Relaxed structures: Cu2FeSnS4

Biaxial strain was applied to Cu2FeSnS4 in the (001) plane. Positive strain is tensile. The atoms and the rest of the lattice relaxed, so that the only stress is the imposed one.

Cu2FeSnS4 (Fmm2), -1.5% biaxial strain in the (001) plane, spin-polarized, relaxed in PBE (VASP):
{"group": "Fmm2", "cell": {"a": 7.613, "b": 7.62, "c": 10.936}, "sites": [["Cu", "8b", 0.25, 0.25, 0.2502], ["Fe", "4a", 0, 0, 0.9993], ["S", "8c", 0, 0.2332, 0.8686], ["S", "8d", 0.2321, 0, 0.1313], ["Sn", "4a", 0, 0, 0.5003]]}

Cu2FeSnS4 (Fmm2), +1.5% biaxial strain in the (001) plane, spin-polarized, relaxed in PBE (VASP):
{"group": "Fmm2", "cell": {"a": 7.844, "b": 7.852, "c": 10.53}, "sites": [["Cu", "8b", 0.25, 0.25, 0.2503], ["Fe", "4a", 0, 0, 0.9994], ["S", "8c", 0, 0.2335, 0.8676], ["S", "8d", 0.2327, 0, 0.1322], ["Sn", "4a", 0, 0, 0.5002]]}

Cu2FeSnS4 (Fmm2), +3% biaxial strain in the (001) plane, spin-polarized, relaxed in PBE (VASP):
{"group": "Fmm2", "cell": {"a": 7.96, "b": 7.969, "c": 10.326}, "sites": [["Cu", "8b", 0.25, 0.25, 0.2504], ["Fe", "4a", 0, 0, 0.9994], ["S", "8c", 0, 0.2336, 0.8671], ["S", "8d", 0.2329, 0, 0.1327], ["Sn", "4a", 0, 0, 0.5001]]}

Cu2FeSnS4 (Fmm2), +3% biaxial strain in the (001) plane, other dimensions held, spin-polarized, relaxed in PBE (VASP):
{"group": "Fmm2", "cell": {"a": 7.96, "b": 7.969, "c": 10.736}, "sites": [["Cu", "8b", 0.25, 0.25, 0.2505], ["Fe", "4a", 0, 0, 0.9994], ["S", "8c", 0, 0.2335, 0.8681], ["S", "8d", 0.2327, 0, 0.1316], ["Sn", "4a", 0, 0, 0.5002]]}
